Relaxed structures: Y2SiS

The amount of Cl in Y2SiS was varied, by putting it in place of one S atom in cells of 64, 40 and 16 atoms. In each cell the atoms and the lattice relaxed.

Y2SiS (I41/amd), relaxed in WC (Quantum ESPRESSO):
{"group": "I4_1/amd", "origin": 2, "cell": {"a": 5.633, "c": 11.277}, "sites": [["S", "4a", 0, 0.25, 0.875], ["Si", "4b", 0, 0.25, 0.375], ["Y", "8e", 0, 0.25, 0.1226]]}

Y2SiS (I41/amd), relaxed in LAK (VASP):
{"group": "I4_1/amd", "origin": 2, "cell": {"a": 5.758, "c": 11.571}, "sites": [["S", "4a", 0, 0.25, 0.875], ["Si", "4b", 0, 0.25, 0.375], ["Y", "8e", 0, 0.25, 0.1266]]}

Cl substituting for S in Y2SiS (I41/amd), 6.25% Cl, relaxed in r2SCAN (our DFT code):
{"group": "P-4m2", "cell": {"a": 11.412, "c": 11.466}, "sites": [["Cl", "1a", 0, 0, 0], ["S", "1b", 0.5, 0.5, 0], ["S", "2g", 0, 0.5, 0.9999], ["S", "4i", 0.2499, 0.2499, 0.5], ["S", "4j", 0, 0.2493, 0.2497], ["S", "4k", 0.2499, 0.5, 0.75], ["Si", "1c", 0.5, 0.5, 0.5], ["Si", "1d", 0, 0, 0.5], ["Si", "2g", 0, 0.5, 0.5003], ["Si", "4h", 0.2493, 0.2493, 0], ["Si", "4j", 0, 0.2493, 0.7513], ["Si", "4k", 0.2499, 0.5, 0.2498], ["Y", "2e", 0, 0, 0.2569], ["Y", "2f", 0.5, 0.5, 0.2507], ["Y", "2g", 0, 0.5, 0.2515], ["Y", "2g", 0, 0.5, 0.7488], ["Y", "4j", 0, 0.2504, 0.5006], ["Y", "4j", 0, 0.2577, 0.9997], ["Y", "4k", 0.2501, 0.5, 0.4997], ["Y", "4k", 0.2511, 0.5, 0.0003], ["Y", "8l", 0.2499, 0.2501, 0.2496]]}

Cl substituting for S in Y2SiS (I41/amd), 6.25% Cl, relaxed in PBEsol (our DFT code):
{"group": "P-4m2", "cell": {"a": 11.244, "c": 11.268}, "sites": [["Cl", "1a", 0, 0, 0], ["S", "1b", 0.5, 0.5, 0], ["S", "2g", 0, 0.5, 0], ["S", "4i", 0.2499, 0.2499, 0.5], ["S", "4j", 0, 0.2495, 0.25], ["S", "4k", 0.2499, 0.5, 0.75], ["Si", "1c", 0.5, 0.5, 0.5], ["Si", "1d", 0, 0, 0.5], ["Si", "2g", 0, 0.5, 0.5003], ["Si", "4h", 0.2494, 0.2494, 0], ["Si", "4j", 0, 0.2495, 0.7513], ["Si", "4k", 0.2499, 0.5, 0.2498], ["Y", "2e", 0, 0, 0.2537], ["Y", "2f", 0.5, 0.5, 0.248], ["Y", "2g", 0, 0.5, 0.2488], ["Y", "2g", 0, 0.5, 0.7514], ["Y", "4j", 0, 0.2502, 0.4983], ["Y", "4j", 0, 0.2568, 0.0022], ["Y", "4k", 0.25, 0.5, 0.5022], ["Y", "4k", 0.2509, 0.5, 0.9979], ["Y", "8l", 0.2499, 0.25, 0.252]]}

Cl substituting for S in Y2SiS (I41/amd), 6.25% Cl, relaxed in HSE06 (our DFT code):
{"group": "P-4m2", "cell": {"a": 11.385, "c": 11.437}, "sites": [["Cl", "1a", 0, 0, 0], ["S", "1b", 0.5, 0.5, 0], ["S", "2g", 0, 0.5, 0.9999], ["S", "4i", 0.2498, 0.2498, 0.5], ["S", "4j", 0, 0.2492, 0.2497], ["S", "4k", 0.2499, 0.5, 0.75], ["Si", "1c", 0.5, 0.5, 0.5], ["Si", "1d", 0, 0, 0.5], ["Si", "2g", 0, 0.5, 0.5003], ["Si", "4h", 0.2493, 0.2493, 0], ["Si", "4j", 0, 0.2493, 0.7513], ["Si", "4k", 0.2499, 0.5, 0.2498], ["Y", "2e", 0, 0, 0.257], ["Y", "2f", 0.5, 0.5, 0.2508], ["Y", "2g", 0, 0.5, 0.2516], ["Y", "2g", 0, 0.5, 0.7487], ["Y", "4j", 0, 0.2504, 0.5007], ["Y", "4j", 0, 0.258, 0.9996], ["Y", "4k", 0.2501, 0.5, 0.4997], ["Y", "4k", 0.2512, 0.5, 0.0004], ["Y", "8l", 0.2499, 0.2501, 0.2496]]}

Cl substituting for S in Y2SiS (I41/amd), 10% Cl, relaxed in r2SCAN (our DFT code):
{"group": "I-4", "cell": {"a": 12.762, "c": 11.47}, "sites": [["Cl", "2a", 0, 0, 0], ["S", "2d", 0, 0.5, 0.75], ["S", "8g", 0.0988, 0.7005, 0.5001], ["S", "8g", 0.0997, 0.1995, 0.2495], ["Si", "2b", 0, 0, 0.5], ["Si", "2c", 0, 0.5, 0.25], ["Si", "8g", 0.0998, 0.1995, 0.7512], ["Si", "8g", 0.0999, 0.7008, 0], ["Y", "4e", 0, 0, 0.2567], ["Y", "4f", 0, 0.5, 0.0002], ["Y", "8g", 0.0992, 0.7003, 0.249], ["Y", "8g", 0.0996, 0.7003, 0.751], ["Y", "8g", 0.1002, 0.2002, 0.5007], ["Y", "8g", 0.1036, 0.2069, 0.9998]]}

Cl substituting for S in Y2SiS (I41/amd), 10% Cl, relaxed in PBEsol (our DFT code):
{"group": "I-4", "cell": {"a": 12.574, "c": 11.27}, "sites": [["Cl", "2a", 0, 0, 0], ["S", "2d", 0, 0.5, 0.75], ["S", "8g", 0.0987, 0.7005, 0.5], ["S", "8g", 0.0999, 0.1996, 0.2497], ["Si", "2b", 0, 0, 0.5], ["Si", "2c", 0, 0.5, 0.25], ["Si", "8g", 0.0999, 0.7007, 0], ["Si", "8g", 0.0999, 0.1996, 0.7512], ["Y", "4e", 0, 0, 0.2536], ["Y", "4f", 0, 0.5, 0.5023], ["Y", "8g", 0.0992, 0.7003, 0.2516], ["Y", "8g", 0.0996, 0.7003, 0.7484], ["Y", "8g", 0.1002, 0.1999, 0.4982], ["Y", "8g", 0.1032, 0.2061, 0.0024]]}

Cl substituting for S in Y2SiS (I41/amd), 10% Cl, relaxed in HSE06 (our DFT code):
{"group": "I-4", "cell": {"a": 12.731, "c": 11.44}, "sites": [["Cl", "2a", 0, 0, 0], ["S", "2d", 0, 0.5, 0.75], ["S", "8g", 0.0987, 0.7005, 0.5001], ["S", "8g", 0.0997, 0.1994, 0.2494], ["Si", "2b", 0, 0, 0.5], ["Si", "2c", 0, 0.5, 0.25], ["Si", "8g", 0.0998, 0.1995, 0.7512], ["Si", "8g", 0.0999, 0.7008, 0], ["Y", "4e", 0, 0, 0.2568], ["Y", "4f", 0, 0.5, 0.0003], ["Y", "8g", 0.0991, 0.7003, 0.249], ["Y", "8g", 0.0995, 0.7003, 0.7511], ["Y", "8g", 0.1002, 0.2001, 0.5007], ["Y", "8g", 0.1038, 0.2071, 0.9998]]}

Cl substituting for S in Y2SiS (I41/amd), 25% Cl, relaxed in r2SCAN (our DFT code):
16
Lattice="-2.852 2.852 -5.7486 2.852 -2.852 -5.7486 -5.7072 -5.7072 0" pbc="T T T"
Y -2.854 -2.854 -8.649
Y 0 0 -8.536
Y -2.85 -5.63 -5.757
Y -2.857 -0.077 -5.757
S -2.854 -2.854 -5.749
Y -0.077 -2.857 -5.74
Y -5.63 -2.85 -5.74
Si 0 0 -5.749
Y 0 0 -2.961
S -2.862 -5.714 -2.874
Si -5.713 -2.861 -2.874
Si 0.006 -2.846 -2.874
S -2.845 0.007 -2.874
Y -2.854 -2.854 -2.848
Si -2.854 -2.854 0
Cl 0 0 0

Cl substituting for S in Y2SiS (I41/amd), 25% Cl, relaxed in PBEsol (our DFT code):
16
Lattice="-2.8121 2.8121 -5.6496 2.8121 -2.8121 -5.6496 -5.6249 -5.6249 0" pbc="T T T"
Y -2.812 -2.812 -8.472
Y 0 0 -8.423
Y -5.558 -2.81 -5.667
Y -0.067 -2.815 -5.667
Y -2.81 -5.558 -5.632
S -2.812 -2.812 -5.65
Y -2.815 -0.067 -5.632
Si 0 0 -5.65
Y 0 0 -2.876
S -2.819 -5.631 -2.825
Si -5.63 -2.818 -2.825
Y -2.812 -2.812 -2.827
Si 0.005 -2.807 -2.825
S -2.806 0.006 -2.825
Si -2.812 -2.812 0
Cl 0 0 0

Cl substituting for S in Y2SiS (I41/amd), 25% Cl, relaxed in WC (Quantum ESPRESSO):
16
Lattice="-2.8175 2.8175 -5.6614 2.8175 -2.8175 -5.6614 -5.6358 -5.6358 0" pbc="T T T"
Y -2.818 -2.818 -8.491
Y 0 0 -8.439
Y -5.569 -2.816 -5.678
S -2.818 -2.818 -5.661
Y -0.067 -2.82 -5.678
Si 0 0 -5.661
Y -2.816 -5.569 -5.645
Y -2.82 -0.067 -5.645
Y 0 0 -2.883
S -2.824 -5.641 -2.831
Si -5.641 -2.824 -2.831
Y -2.818 -2.818 -2.832
Si 0.005 -2.812 -2.831
S -2.812 0.006 -2.831
Si -2.818 -2.818 0
Cl 0 0 0

Cl substituting for S in Y2SiS (I41/amd), 25% Cl, relaxed in LAK (VASP):
16
Lattice="-2.8759 2.8759 -5.8118 2.8759 -2.8759 -5.8118 -5.7592 -5.7592 0" pbc="T T T"
Y -2.88 -2.88 -8.764
Y 0 0 -8.609
Y -2.876 -5.676 -5.839
Y -5.676 -2.876 -5.785
S -2.88 -2.88 -5.812
Y -0.083 -2.883 -5.785
Y -2.883 -0.083 -5.839
Si 0 0 -5.812
Y 0 0 -3.015
S -2.891 -5.767 -2.906
Si -5.765 -2.889 -2.906
Y -2.88 -2.88 -2.86
Si 0.005 -2.87 -2.906
S -2.868 0.008 -2.906
Si -2.88 -2.88 0
Cl 0 0 0

Cl substituting for S in Y2SiS (I41/amd), 25% Cl, relaxed in HSE06 (our DFT code):
16
Lattice="-2.8454 2.8454 -5.7356 2.8454 -2.8454 -5.7356 -5.6933 -5.6933 0" pbc="T T T"
Y -2.847 -2.847 -8.631
Y 0 0 -8.516
Y -2.843 -5.614 -5.745
Y -0.079 -2.851 -5.727
Y -5.614 -2.843 -5.727
S -2.847 -2.847 -5.736
Y -2.851 -0.079 -5.745
Si 0 0 -5.736
Y 0 0 -2.956
S -2.855 -5.701 -2.868
Si -5.699 -2.854 -2.868
Si 0.006 -2.839 -2.868
S -2.838 0.007 -2.868
Y -2.847 -2.847 -2.841
Si -2.847 -2.847 0
Cl 0 0 0
